Relaxed structures: PbTiO3

In PbTiO3, every Pb atom was replaced by Ge, Sr or Ba. Each began in the structure of PbTiO3, and the atoms and the lattice relaxed within its symmetry.

GeTiO3 (P4mm), unstable to distortion according to a learned potential, relaxed in PBE (VASP):
{"group": "P4mm", "cell": {"a": 3.755, "c": 4.705}, "sites": [["Ge", "1a", 0, 0, 0.2115], ["O", "1b", 0.5, 0.5, 0.9608], ["O", "2c", 0, 0.5, 0.4595], ["Ti", "1b", 0.5, 0.5, 0.599]]}

BaTiO3 (P4mm), held on the lattice of PbTiO3, relaxed in PBE (VASP):
{"group": "P4mm", "cell": {"a": 3.842, "c": 4.758}, "sites": [["Ba", "1a", 0, 0, 0.0972], ["O", "1b", 0.5, 0.5, 0.9723], ["O", "2c", 0, 0.5, 0.5125], ["Ti", "1b", 0.5, 0.5, 0.5958]]}
